Relaxed structures: V2AlC

Films of V2AlC with (10-10) faces were cut to different thicknesses. Each has the bulk's composition, and bare surfaces. Indices refer to the conventional cell of the ordered crystal (P63/mmc). The in-plane lattice was held at the bulk's, and all atoms relaxed.

The (10-10) surface of V2AlC (P63/mmc), 5.0 Å film, relaxed in PBEsol:
16
Lattice="2.8793 0 0 0 13.0246 0 0 0 17.1558" pbc="T T F"
Al 0 3.256 5.467
C 1.44 7.047 7.319
V 0 8.401 7.266
V 0 11.136 7.266
C 1.44 12.49 7.319
Al 1.44 3.256 7.74
V 0 0.773 7.757
V 0 5.739 7.757
V 1.44 7.286 9.399
Al 0 9.768 9.416
V 1.44 12.251 9.399
C 0 0.535 9.837
C 0 5.977 9.837
V 1.44 1.889 9.89
V 1.44 4.623 9.89
Al 1.44 9.768 11.689

The (10-10) surface of V2AlC (P63/mmc), 5.0 Å film, relaxed in r2SCAN:
16
Lattice="2.886 0 0 0 13.1163 0 0 0 17.1558" pbc="T T F"
Al 0 3.279 5.461
C 1.443 7.099 7.315
V 0 8.46 7.274
V 0 11.215 7.274
C 1.443 12.575 7.315
V 0 0.777 7.746
Al 1.443 3.279 7.725
V 0 5.781 7.746
V 1.443 7.336 9.41
Al 0 9.837 9.431
V 1.443 12.339 9.41
C 0 0.541 9.841
C 0 6.017 9.841
V 1.443 1.902 9.881
V 1.443 4.656 9.881
Al 1.443 9.837 11.694

The (10-10) surface of V2AlC (P63/mmc), 7.5 Å film, relaxed in PBEsol:
24
Lattice="2.8793 0 0 0 13.0246 0 0 0 19.6493" pbc="T T F"
Al 0 3.256 6.467
V 0 7.909 6.756
V 0 11.627 6.756
C 1.44 6.683 7.205
C 1.44 12.854 7.205
V 0 0.938 8.032
V 0 5.574 8.032
Al 0 9.768 8.45
Al 1.44 3.256 8.802
V 1.44 7.642 9.084
V 1.44 11.895 9.084
C 0 0 9.825
C 0 6.512 9.825
V 1.44 1.13 10.565
V 1.44 5.383 10.565
Al 1.44 9.768 10.847
Al 0 3.256 11.199
V 0 7.451 11.617
V 0 12.086 11.617
C 1.44 0.17 12.444
C 1.44 6.342 12.444
V 0 1.397 12.894
V 0 5.115 12.894
Al 0 9.768 13.182

The (10-10) surface of V2AlC (P63/mmc), 7.5 Å film, relaxed in r2SCAN:
24
Lattice="2.886 0 0 0 13.1163 0 0 0 19.6493" pbc="T T F"
Al 0 3.279 6.448
V 0 8.011 6.769
V 0 11.664 6.769
C 1.443 6.768 7.203
C 1.443 12.906 7.203
V 0 0.932 8.004
V 0 5.626 8.004
Al 0 9.837 8.498
Al 1.443 3.279 8.767
V 1.443 7.707 9.104
V 1.443 11.968 9.104
C 0 0 9.825
C 0 6.558 9.825
V 1.443 1.149 10.546
V 1.443 5.409 10.546
Al 1.443 9.837 10.882
Al 0 3.279 11.151
V 0 7.49 11.645
V 0 12.184 11.645
C 1.443 0.21 12.446
C 1.443 6.348 12.446
V 0 1.453 12.881
V 0 5.106 12.881
Al 0 9.837 13.201

The (10-10) surface of V2AlC (P63/mmc), 10.0 Å film, relaxed in PBEsol:
32
Lattice="2.8793 0 0 0 13.0246 0 0 0 22.1427" pbc="T T F"
Al 0 3.256 6.56
V 0 7.784 6.712
V 0 11.753 6.712
C 1.44 6.587 7.204
C 1.44 12.95 7.204
V 0 0.994 8.085
V 0 5.518 8.085
Al 0 9.768 8.296
Al 1.44 3.256 8.928
V 1.44 7.641 9.035
V 1.44 11.896 9.035
C 0 0 9.827
C 0 6.513 9.827
V 1.44 1.1 10.635
V 1.44 5.412 10.635
Al 1.44 9.768 10.718
Al 0 3.256 11.425
V 0 7.613 11.508
V 0 11.924 11.508
C 1.44 0 12.316
C 1.44 6.512 12.316
V 0 1.129 13.107
V 0 5.384 13.107
Al 0 9.768 13.215
Al 1.44 3.256 13.847
V 1.44 7.506 14.058
V 1.44 12.03 14.058
C 0 0.075 14.939
C 0 6.438 14.939
V 1.44 1.272 15.431
V 1.44 5.241 15.431
Al 1.44 9.768 15.583

The (10-10) surface of V2AlC (P63/mmc), 10.0 Å film, relaxed in r2SCAN:
32
Lattice="2.886 0 0 0 13.1163 0 0 0 22.1427" pbc="T T F"
Al 0 3.279 6.563
V 0 7.86 6.712
V 0 11.814 6.712
C 1.443 6.654 7.195
C 1.443 13.02 7.195
V 0 0.999 8.062
V 0 5.56 8.062
Al 0 9.837 8.31
Al 1.443 3.279 8.92
V 1.443 7.706 9.037
V 1.443 11.968 9.037
C 0 -0.001 9.821
C 0 6.559 9.821
V 1.443 1.111 10.628
V 1.443 5.447 10.628
Al 1.443 9.837 10.726
Al 0 3.279 11.417
V 0 7.669 11.514
V 0 12.005 11.514
C 1.443 0.001 12.321
C 1.443 6.558 12.321
V 0 1.148 13.106
V 0 5.41 13.106
Al 0 9.837 13.223
Al 1.443 3.279 13.833
V 1.443 7.557 14.08
V 1.443 12.118 14.08
C 0 0.096 14.948
C 0 6.462 14.948
V 1.443 1.302 15.431
V 1.443 5.256 15.431
Al 1.443 9.837 15.58

The (10-10) surface of V2AlC (P63/mmc), 12.5 Å film, relaxed in PBEsol:
40
Lattice="2.8793 0 0 0 13.0246 0 0 0 24.6362" pbc="T T F"
Al 0 3.256 6.566
V 0 7.771 6.703
V 0 11.766 6.703
C 1.44 6.578 7.202
C 1.44 12.959 7.202
V 0 0.999 8.087
V 0 5.513 8.087
Al 0 9.768 8.282
Al 1.44 3.256 8.943
V 1.44 7.633 9.034
V 1.44 11.903 9.034
C 0 0.012 9.827
C 0 6.501 9.827
V 1.44 1.107 10.649
V 1.44 5.405 10.649
Al 1.44 9.768 10.698
Al 0 3.256 11.46
V 0 7.621 11.494
V 0 11.916 11.494
C 1.44 0 12.318
C 1.44 6.512 12.318
V 0 1.109 13.142
V 0 5.403 13.142
Al 0 9.768 13.176
Al 1.44 3.256 13.938
V 1.44 7.619 13.988
V 1.44 11.918 13.988
C 0 6.524 14.81
C 0 13.013 14.81
V 1.44 1.121 15.603
V 1.44 5.391 15.603
Al 1.44 9.768 15.694
Al 0 3.256 16.354
V 0 7.512 16.549
V 0 12.025 16.549
C 1.44 0.066 17.434
C 1.44 6.447 17.434
V 0 1.259 17.933
V 0 5.253 17.933
Al 0 9.768 18.07

The (10-10) surface of V2AlC (P63/mmc), 12.5 Å film, relaxed in r2SCAN:
40
Lattice="2.886 0 0 0 13.1163 0 0 0 24.6362" pbc="T T F"
Al 0 3.279 6.568
V 0 7.844 6.702
V 0 11.83 6.702
C 1.443 6.643 7.191
C 1.443 13.031 7.191
V 0 1.005 8.063
V 0 5.554 8.063
Al 0 9.837 8.292
Al 1.443 3.279 8.934
V 1.443 7.698 9.034
V 1.443 11.976 9.034
C 0 0.014 9.818
C 0 6.544 9.818
V 1.443 1.119 10.641
V 1.443 5.439 10.641
Al 1.443 9.837 10.703
Al 0 3.279 11.457
V 0 7.681 11.493
V 0 11.994 11.493
C 1.443 0 12.318
C 1.443 6.558 12.318
V 0 1.122 13.143
V 0 5.436 13.143
Al 0 9.837 13.18
Al 1.443 3.279 13.933
V 1.443 7.677 13.995
V 1.443 11.997 13.995
C 0 6.572 14.818
C 0 13.103 14.818
V 1.443 1.14 15.602
V 1.443 5.418 15.602
Al 1.443 9.837 15.702
Al 0 3.279 16.344
V 0 7.563 16.573
V 0 12.112 16.573
C 1.443 0.085 17.446
C 1.443 6.473 17.446
V 0 1.286 17.934
V 0 5.272 17.934
Al 0 9.837 18.068
